Relaxed structures: Fe3Co2Pt

In Fe3Co2Pt, every Pt atom was replaced by Mn, Ni or Pd. Each began in the structure of Fe3Co2Pt, and the atoms and the lattice relaxed within its symmetry.

Fe3Co2Pt (P4/mmm), spin-polarized, relaxed in revTPSS (VASP):
{"group": "P4/mmm", "cell": {"a": 2.741, "c": 9.497}, "sites": [["Co", "2h", 0.5, 0.5, 0.1504], ["Fe", "1a", 0, 0, 0], ["Fe", "2g", 0, 0, 0.3083], ["Pt", "1d", 0.5, 0.5, 0.5]]}

Fe3Co2Mn (P4/mmm), spin-polarized, relaxed in PBE (VASP):
{"group": "P4/mmm", "cell": {"a": 2.831, "c": 8.536}, "sites": [["Co", "2h", 0.5, 0.5, 0.1664], ["Fe", "1a", 0, 0, 0], ["Fe", "2g", 0, 0, 0.3347], ["Mn", "1d", 0.5, 0.5, 0.5]]}

Fe3Co2Ni (P4/mmm), spin-polarized, relaxed in PBE (VASP):
{"group": "P4/mmm", "cell": {"a": 2.739, "c": 9.203}, "sites": [["Co", "2h", 0.5, 0.5, 0.1603], ["Fe", "1a", 0, 0, 0], ["Fe", "2g", 0, 0, 0.3261], ["Ni", "1d", 0.5, 0.5, 0.5]]}

Fe3Co2Pd (P4/mmm), spin-polarized, relaxed in PBE (VASP):
{"group": "P4/mmm", "cell": {"a": 2.764, "c": 9.65}, "sites": [["Co", "2h", 0.5, 0.5, 0.1504], ["Fe", "1a", 0, 0, 0], ["Fe", "2g", 0, 0, 0.3084], ["Pd", "1d", 0.5, 0.5, 0.5]]}

Fe3Co2Pd (P4/mmm), spin-polarized, relaxed in revTPSS (VASP):
{"group": "P4/mmm", "cell": {"a": 2.739, "c": 9.471}, "sites": [["Co", "2h", 0.5, 0.5, 0.1513], ["Fe", "1a", 0, 0, 0], ["Fe", "2g", 0, 0, 0.3089], ["Pd", "1d", 0.5, 0.5, 0.5]]}

Fe3Co2Mn (P4/mmm), held on the lattice of Fe3Co2Pt, spin-polarized, relaxed in PBE (VASP):
{"group": "P4/mmm", "cell": {"a": 2.764, "c": 9.679}, "sites": [["Co", "2h", 0.5, 0.5, 0.1569], ["Fe", "1a", 0, 0, 0], ["Fe", "2g", 0, 0, 0.3174], ["Mn", "1d", 0.5, 0.5, 0.5]]}
